Relaxed structures: NaAuTe2

Biaxial strain was applied to NaAuTe2 in the (001) plane. Positive strain is tensile. Indices refer to the conventional cell of the ordered crystal (C2/m). The atoms and the rest of the lattice relaxed, so that the only stress is the imposed one.

NaAuTe2 (C2/m), relaxed in r2SCAN (VASP):
{"group": "C2/m", "cell": {"a": 10.06, "b": 4.089, "c": 6.907, "beta": 116.92}, "sites": [["Au", "2c", 0, 0, 0.5], ["Na", "2a", 0, 0, 0], ["Te", "4i", 0.1399, 0.5, 0.7671]]}

NaAuTe2 (C2/m), relaxed in PBEsol (VASP):
{"group": "C2/m", "cell": {"a": 10.291, "b": 4.081, "c": 6.794, "beta": 119.12}, "sites": [["Au", "2c", 0, 0, 0.5], ["Na", "2a", 0, 0, 0], ["Te", "4i", 0.142, 0.5, 0.7767]]}

NaAuTe2 (C2/m), relaxed in SOGGA (VASP):
{"group": "C2/m", "cell": {"a": 10.266, "b": 4.069, "c": 6.715, "beta": 119.03}, "sites": [["Au", "2c", 0, 0, 0.5], ["Na", "2a", 0, 0, 0], ["Te", "4i", 0.1433, 0.5, 0.7772]]}

NaAuTe2 (C2/m), relaxed in WC (SIESTA) (doubtful: it relaxed to a cell whose proportions differ from the given one's by over 8%):
{"group": "C2/m", "cell": {"a": 10.337, "b": 4.121, "c": 6.456, "beta": 115.49}, "sites": [["Au", "2c", 0, 0, 0.5], ["Na", "2a", 0, 0, 0], ["Te", "4i", 0.1542, 0.5, 0.7704]]}

NaAuTe2 (C2/m), -1% biaxial strain in the (001) plane, relaxed in r2SCAN (VASP) (doubtful):
{"group": "C2/m", "cell": {"a": 9.961, "b": 4.049, "c": 6.895, "beta": 115.85}, "sites": [["Au", "2c", 0, 0, 0.5], ["Na", "2a", 0, 0, 0], ["Te", "4i", 0.1416, 0.5, 0.7648]]}

NaAuTe2 (C2/m), -1% biaxial strain in the (001) plane, relaxed in PBEsol (VASP):
{"group": "C2/m", "cell": {"a": 10.186, "b": 4.041, "c": 6.8, "beta": 118.39}, "sites": [["Au", "2c", 0, 0, 0.5], ["Na", "2a", 0, 0, 0], ["Te", "4i", 0.1433, 0.5, 0.7755]]}

NaAuTe2 (C2/m), -1% biaxial strain in the (001) plane, relaxed in SOGGA (VASP):
{"group": "C2/m", "cell": {"a": 10.163, "b": 4.029, "c": 6.709, "beta": 118.22}, "sites": [["Au", "2c", 0, 0, 0.5], ["Na", "2a", 0, 0, 0], ["Te", "4i", 0.1449, 0.5, 0.7758]]}

NaAuTe2 (C2/m), -1% biaxial strain in the (001) plane, relaxed in WC (SIESTA) (doubtful: it relaxed to a cell whose proportions differ from the given one's by over 8%):
{"group": "C2/m", "cell": {"a": 10.244, "b": 4.079, "c": 6.414, "beta": 114.35}, "sites": [["Au", "2c", 0, 0, 0.5], ["Na", "2a", 0, 0, 0], ["Te", "4i", 0.1563, 0.5, 0.7678]]}

NaAuTe2 (C2/m), +1% biaxial strain in the (001) plane, relaxed in r2SCAN (VASP) (doubtful):
{"group": "C2/m", "cell": {"a": 10.16, "b": 4.13, "c": 6.867, "beta": 117.45}, "sites": [["Au", "2c", 0, 0, 0.5], ["Na", "2a", 0, 0, 0], ["Te", "4i", 0.1394, 0.5, 0.7683]]}

NaAuTe2 (C2/m), +1% biaxial strain in the (001) plane, relaxed in PBEsol (VASP):
{"group": "C2/m", "cell": {"a": 10.392, "b": 4.122, "c": 6.781, "beta": 119.72}, "sites": [["Au", "2c", 0, 0, 0.5], ["Na", "2a", 0, 0, 0], ["Te", "4i", 0.141, 0.5, 0.7775]]}

NaAuTe2 (C2/m), +1% biaxial strain in the (001) plane, relaxed in SOGGA (VASP):
{"group": "C2/m", "cell": {"a": 10.367, "b": 4.11, "c": 6.715, "beta": 119.76}, "sites": [["Au", "2c", 0, 0, 0.5], ["Na", "2a", 0, 0, 0], ["Te", "4i", 0.1419, 0.5, 0.7783]]}

NaAuTe2 (C2/m), +1% biaxial strain in the (001) plane, relaxed in WC (SIESTA):
{"group": "C2/m", "cell": {"a": 10.429, "b": 4.162, "c": 6.539, "beta": 116.97}, "sites": [["Au", "2c", 0, 0, 0.5], ["Na", "2a", 0, 0, 0], ["Te", "4i", 0.1508, 0.5, 0.7746]]}

NaAuTe2 (C2/m), +2% biaxial strain in the (001) plane, relaxed in r2SCAN (VASP) (doubtful):
{"group": "C2/m", "cell": {"a": 10.26, "b": 4.171, "c": 6.845, "beta": 118.08}, "sites": [["Au", "2c", 0, 0, 0.5], ["Na", "2a", 0, 0, 0], ["Te", "4i", 0.1386, 0.5, 0.7695]]}

NaAuTe2 (C2/m), +2% biaxial strain in the (001) plane, relaxed in PBEsol (VASP):
{"group": "C2/m", "cell": {"a": 10.494, "b": 4.163, "c": 6.768, "beta": 120.29}, "sites": [["Au", "2c", 0, 0, 0.5], ["Na", "2a", 0, 0, 0], ["Te", "4i", 0.1399, 0.5, 0.7784]]}

NaAuTe2 (C2/m), +2% biaxial strain in the (001) plane, relaxed in SOGGA (VASP):
{"group": "C2/m", "cell": {"a": 10.47, "b": 4.151, "c": 6.71, "beta": 120.39}, "sites": [["Au", "2c", 0, 0, 0.5], ["Na", "2a", 0, 0, 0], ["Te", "4i", 0.1406, 0.5, 0.7792]]}

NaAuTe2 (C2/m), +2% biaxial strain in the (001) plane, other dimensions held, relaxed in r2SCAN (VASP):
{"group": "C2/m", "cell": {"a": 10.261, "b": 4.171, "c": 6.937, "beta": 117.41}, "sites": [["Au", "2c", 0, 0, 0.5], ["Na", "2a", 0, 0, 0], ["Te", "4i", 0.1365, 0.5, 0.7653]]}

NaAuTe2 (C2/m), +2% biaxial strain in the (001) plane, other dimensions held, relaxed in PBEsol (VASP):
{"group": "C2/m", "cell": {"a": 10.495, "b": 4.163, "c": 6.822, "beta": 119.55}, "sites": [["Au", "2c", 0, 0, 0.5], ["Na", "2a", 0, 0, 0], ["Te", "4i", 0.1386, 0.5, 0.7749]]}

NaAuTe2 (C2/m), +2% biaxial strain in the (001) plane, other dimensions held, relaxed in SOGGA (VASP):
{"group": "C2/m", "cell": {"a": 10.47, "b": 4.151, "c": 6.748, "beta": 119.53}, "sites": [["Au", "2c", 0, 0, 0.5], ["Na", "2a", 0, 0, 0], ["Te", "4i", 0.1398, 0.5, 0.7756]]}

NaAuTe2 (C2/m), +2% biaxial strain in the (001) plane, other dimensions held, relaxed in WC (SIESTA) (doubtful: it relaxed to a cell whose proportions differ from the given one's by over 8%):
{"group": "C2/m", "cell": {"a": 10.546, "b": 4.203, "c": 6.482, "beta": 116.01}, "sites": [["Au", "2c", 0, 0, 0.5], ["Na", "2a", 0, 0, 0], ["Te", "4i", 0.1494, 0.5, 0.7705]]}
